Relaxed structures: HfNbP2

A uniaxial stress strained HfNbP2 along [1-100]. Positive strain is tensile. The atoms and the rest of the lattice relaxed, so that the only stress is the imposed one.

HfNbP2 (P-6m2), unstable to distortion according to a learned potential, relaxed in PBEsol (VASP):
{"group": "P-6m2", "cell": {"a": 3.591, "c": 11.948}, "sites": [["Hf", "2h", "1/3", "2/3", 0.1385], ["Nb", "2i", "2/3", "1/3", 0.368], ["P", "1d", "1/3", "2/3", 0.5], ["P", "1e", "2/3", "1/3", 0], ["P", "2g", 0, 0, 0.257]]}

HfNbP2 (P-6m2), -0.75% uniaxial strain along [1-100], relaxed in PBEsol (VASP):
{"group": "Amm2", "cell": {"a": 11.98, "b": 3.597, "c": 6.172}, "sites": [["Hf", "4c", 0.1384, 0, 0.3343], ["Nb", "4c", 0.3681, 0, 0.6657], ["P", "2a", 0, 0, 0.6687], ["P", "2b", 0.5, 0, 0.3312], ["P", "4c", 0.2571, 0, 0]]}

HfNbP2 (P-6m2), +0.75% uniaxial strain along [1-100], relaxed in PBEsol (VASP):
{"group": "Amm2", "cell": {"a": 11.916, "b": 3.584, "c": 6.266}, "sites": [["Hf", "4c", 0.1387, 0, 0.6676], ["Nb", "4c", 0.3678, 0, 0.3324], ["P", "2a", 0, 0, 0.3353], ["P", "2b", 0.5, 0, 0.6646], ["P", "4c", 0.257, 0, 0]]}

HfNbP2 (P-6m2), +1.5% uniaxial strain along [1-100], relaxed in PBEsol (VASP):
{"group": "Amm2", "cell": {"a": 11.884, "b": 3.578, "c": 6.312}, "sites": [["Hf", "4c", 0.1389, 0, 0.6686], ["Nb", "4c", 0.3676, 0, 0.3315], ["P", "2a", 0, 0, 0.3372], ["P", "2b", 0.5, 0, 0.6626], ["P", "4c", 0.257, 0, 0]]}

HfNbP2 (P-6m2), +1.5% uniaxial strain along [1-100], other dimensions held, relaxed in PBEsol (VASP):
{"group": "Amm2", "cell": {"a": 11.949, "b": 3.591, "c": 6.312}, "sites": [["Hf", "4c", 0.1389, 0, 0.6682], ["Nb", "4c", 0.3677, 0, 0.3318], ["P", "2a", 0, 0, 0.3364], ["P", "2b", 0.5, 0, 0.6634], ["P", "4c", 0.2571, 0, 0]]}
